Relaxed structures: CdHgSe2

In CdHgSe2, a fraction x of the Hg atoms was replaced by Zn. Every composition used one cell of 8 atoms with 2 of these sites, and the atoms and the lattice relaxed.

CdHgSe2 (Cm), relaxed in LDA+U (VASP):
{"group": "Cm", "cell": {"a": 15.835, "b": 4.286, "c": 7.403, "beta": 117.76}, "sites": [["Cd", "2a", 0.2512, 0.5, 0.4179], ["Cd", "2a", 0.4998, 0, 0.8319], ["Hg", "2a", 0.0011, 0, 0.334], ["Hg", "2a", 0.2497, 0, 0.9174], ["Se", "2a", 0.1866, 0.5, 0.0226], ["Se", "2a", 0.1893, 0, 0.5204], ["Se", "2a", 0.4379, 0, 0.1031], ["Se", "2a", 0.4379, 0.5, 0.6063]]}

CdHgSe2 (Cm), relaxed in GAM (VASP):
{"group": "Cm", "cell": {"a": 16.655, "b": 4.498, "c": 7.776, "beta": 117.77}, "sites": [["Cd", "2a", 0.2512, 0.5, 0.4173], ["Cd", "2a", 0.4999, 0, 0.8325], ["Hg", "2a", 0.0011, 0, 0.3351], ["Hg", "2a", 0.2498, 0, 0.9167], ["Se", "2a", 0.1863, 0.5, 0.0223], ["Se", "2a", 0.1895, 0, 0.5196], ["Se", "2a", 0.4377, 0.5, 0.607], ["Se", "2a", 0.438, 0, 0.1031]]}

CdHgSe2 (Cm), relaxed in r2SCAN+SOC (our DFT code):
{"group": "Cm", "cell": {"a": 16.063, "b": 4.352, "c": 7.513, "beta": 117.74}, "sites": [["Cd", "2a", 0.0003, 0.5, 0.8317], ["Cd", "2a", 0.2505, 0.5, 0.4173], ["Hg", "2a", 0.0006, 0, 0.3341], ["Hg", "2a", 0.2504, 0, 0.9176], ["Se", "2a", 0.1874, 0.5, 0.0219], ["Se", "2a", 0.1886, 0, 0.5209], ["Se", "2a", 0.4376, 0.5, 0.6058], ["Se", "2a", 0.4383, 0, 0.1042]]}

CdHgSe2 (Cm), relaxed in sX-LDA (VASP):
{"group": "Cm", "cell": {"a": 15.895, "b": 4.315, "c": 7.458, "beta": 117.73}, "sites": [["Cd", "2a", 0.2506, 0.5, 0.417], ["Cd", "2a", 0.4999, 0, 0.8318], ["Hg", "2a", 0.0007, 0, 0.3343], ["Hg", "2a", 0.2498, 0, 0.9169], ["Se", "2a", 0.187, 0.5, 0.0226], ["Se", "2a", 0.1893, 0, 0.5206], ["Se", "2a", 0.4379, 0.5, 0.6066], ["Se", "2a", 0.4384, 0, 0.1038]]}

CdHgSe2 (Cm), relaxed in LDA (CP2K):
{"group": "Cm", "cell": {"a": 15.86, "b": 4.286, "c": 7.403, "beta": 117.72}, "sites": [["Cd", "2a", 0.0001, 0.5, 0.8327], ["Cd", "2a", 0.2512, 0.5, 0.4179], ["Hg", "2a", 0.0011, 0, 0.3338], ["Hg", "2a", 0.25, 0, 0.9173], ["Se", "2a", 0.1868, 0.5, 0.0221], ["Se", "2a", 0.1888, 0, 0.5204], ["Se", "2a", 0.4376, 0, 0.1035], ["Se", "2a", 0.4379, 0.5, 0.6058]]}

ZnCd2HgSe4 (Cm), relaxed in r2SCAN (our DFT code):
{"group": "Cm", "cell": {"a": 15.783, "b": 4.251, "c": 7.371, "beta": 117.61}, "sites": [["Cd", "2a", 0.2447, 0.5, 0.4117], ["Cd", "2a", 0.4981, 0, 0.8266], ["Hg", "2a", 0.2608, 0, 0.927], ["Se", "2a", 0.1778, 0, 0.5156], ["Se", "2a", 0.1865, 0.5, 0.0163], ["Se", "2a", 0.4351, 0.5, 0.5855], ["Se", "2a", 0.4499, 0, 0.1316], ["Zn", "2a", 0.0008, 0, 0.3394]]}

ZnCd2HgSe4 (Cm), relaxed in PBEsol (our DFT code):
{"group": "Cm", "cell": {"a": 15.659, "b": 4.221, "c": 7.315, "beta": 117.68}, "sites": [["Cd", "2a", 0.245, 0.5, 0.4121], ["Cd", "2a", 0.4979, 0, 0.8269], ["Hg", "2a", 0.2601, 0, 0.9264], ["Se", "2a", 0.1782, 0, 0.5158], ["Se", "2a", 0.1866, 0.5, 0.0165], ["Se", "2a", 0.4353, 0.5, 0.586], ["Se", "2a", 0.4497, 0, 0.1311], ["Zn", "2a", 0.0007, 0, 0.3387]]}

ZnCd2HgSe4 (Cm), relaxed in LDA+U (VASP):
{"group": "Cm", "cell": {"a": 15.478, "b": 4.166, "c": 7.219, "beta": 117.6}, "sites": [["Cd", "2a", 0.2446, 0.5, 0.4125], ["Cd", "2a", 0.4974, 0, 0.8261], ["Hg", "2a", 0.2618, 0, 0.9277], ["Se", "2a", 0.1762, 0, 0.5147], ["Se", "2a", 0.1863, 0.5, 0.0158], ["Se", "2a", 0.435, 0.5, 0.5824], ["Se", "2a", 0.4517, 0, 0.1358], ["Zn", "2a", 0.0007, 0, 0.3386]]}

ZnCd2HgSe4 (Cm), relaxed in GAM (VASP):
{"group": "Cm", "cell": {"a": 16.274, "b": 4.392, "c": 7.606, "beta": 117.57}, "sites": [["Cd", "2a", 0.2459, 0.5, 0.4124], ["Cd", "2a", 0.4984, 0, 0.828], ["Hg", "2a", 0.2582, 0, 0.9247], ["Se", "2a", 0.1783, 0, 0.5132], ["Se", "2a", 0.1865, 0.5, 0.0179], ["Se", "2a", 0.4365, 0.5, 0.5876], ["Se", "2a", 0.4484, 0, 0.1298], ["Zn", "2a", 0.0014, 0, 0.3399]]}

ZnCd2HgSe4 (Cm), relaxed in r2SCAN+SOC (our DFT code):
{"group": "Cm", "cell": {"a": 15.768, "b": 4.247, "c": 7.363, "beta": 117.65}, "sites": [["Cd", "2a", 0.2448, 0.5, 0.412], ["Cd", "2a", 0.4984, 0, 0.8272], ["Hg", "2a", 0.2605, 0, 0.9264], ["Se", "2a", 0.1777, 0, 0.5159], ["Se", "2a", 0.187, 0.5, 0.0162], ["Se", "2a", 0.4353, 0.5, 0.5859], ["Se", "2a", 0.4494, 0, 0.1309], ["Zn", "2a", 0.0005, 0, 0.3391]]}

ZnCd2HgSe4 (Cm), relaxed in sX-LDA (VASP):
{"group": "Cm", "cell": {"a": 15.621, "b": 4.22, "c": 7.314, "beta": 117.75}, "sites": [["Cd", "2a", 0.246, 0.5, 0.4135], ["Cd", "2a", 0.4982, 0, 0.8279], ["Hg", "2a", 0.2582, 0, 0.9241], ["Se", "2a", 0.1791, 0, 0.5153], ["Se", "2a", 0.1869, 0.5, 0.0183], ["Se", "2a", 0.4362, 0.5, 0.5884], ["Se", "2a", 0.4486, 0, 0.1287], ["Zn", "2a", 0.0004, 0, 0.3375]]}

ZnCd2HgSe4 (Cm), relaxed in LDA (CP2K):
{"group": "Cm", "cell": {"a": 15.554, "b": 4.184, "c": 7.254, "beta": 117.62}, "sites": [["Cd", "2a", 0.2455, 0.5, 0.4127], ["Cd", "2a", 0.4981, 0, 0.8282], ["Hg", "2a", 0.26, 0, 0.9254], ["Se", "2a", 0.1778, 0, 0.5152], ["Se", "2a", 0.1866, 0.5, 0.0163], ["Se", "2a", 0.4355, 0.5, 0.5861], ["Se", "2a", 0.4494, 0, 0.1316], ["Zn", "2a", 0.0006, 0, 0.3383]]}

ZnCdSe2 (Cm), relaxed in LDA+U (VASP):
{"group": "Cm", "cell": {"a": 15.043, "b": 4.054, "c": 7.078, "beta": 117.42}, "sites": [["Cd", "2a", 0.006, 0.5, 0.1698], ["Cd", "2a", 0.2451, 0.5, 0.0761], ["Se", "2a", 0.1766, 0, 0.8216], ["Se", "2a", 0.1997, 0.5, 0.3881], ["Se", "2a", 0.4368, 0, 0.7569], ["Se", "2a", 0.4382, 0.5, 0.2878], ["Zn", "2a", 0.2552, 0, 0.5921], ["Zn", "2a", 0.496, 0.5, 0.6613]]}

ZnCdSe2 (Cm), relaxed in r2SCAN+SOC (our DFT code):
{"group": "Cm", "cell": {"a": 15.388, "b": 4.15, "c": 7.247, "beta": 117.48}, "sites": [["Cd", "2a", 0.0052, 0.5, 0.1702], ["Cd", "2a", 0.2457, 0.5, 0.077], ["Se", "2a", 0.1783, 0, 0.8268], ["Se", "2a", 0.198, 0.5, 0.3831], ["Se", "2a", 0.4372, 0, 0.7596], ["Se", "2a", 0.438, 0.5, 0.2851], ["Zn", "2a", 0.2546, 0, 0.5911], ["Zn", "2a", 0.4965, 0.5, 0.6607]]}

ZnCdSe2 (Cm), relaxed in sX-LDA (VASP):
{"group": "Cm", "cell": {"a": 15.302, "b": 4.131, "c": 7.195, "beta": 117.71}, "sites": [["Cd", "2a", 0.0047, 0.5, 0.1706], ["Cd", "2a", 0.246, 0.5, 0.0771], ["Se", "2a", 0.1792, 0, 0.8291], ["Se", "2a", 0.1973, 0.5, 0.3804], ["Se", "2a", 0.4376, 0, 0.761], ["Se", "2a", 0.4381, 0.5, 0.2835], ["Zn", "2a", 0.2542, 0, 0.5904], ["Zn", "2a", 0.4966, 0.5, 0.6616]]}
